Relaxed structures: ZnGa2Te4

One point defect at a time was put into ZnGa2Te4: Ga-on-Zn antisite; Ga vacancy (site 2 of 2). The perfect cell has 35 atoms. Its lattice was held, and the atoms relaxed.

A neutral Ga-on-Zn antisite in ZnGa2Te4 (I-4), 35-atom cell, relaxed in PBE (VASP):
{"group": "I-4", "cell": {"a": 13.566, "c": 12.024}, "sites": [["Ga", "2a", 0, 0, 0], ["Ga", "2c", 0, 0.5, 0.25], ["Ga", "2d", 0, 0.5, 0.75], ["Ga", "8g", 0.101, 0.8019, 0.7526], ["Ga", "8g", 0.1022, 0.3002, 0.4978], ["Te", "8g", 0.0399, 0.6533, 0.1166], ["Te", "8g", 0.0472, 0.1406, 0.3848], ["Te", "8g", 0.0535, 0.1592, 0.8845], ["Te", "8g", 0.0599, 0.6487, 0.6141], ["Te", "8g", 0.2403, 0.2545, 0.1145], ["Zn", "8g", 0.0994, 0.8006, 0.2504]]}
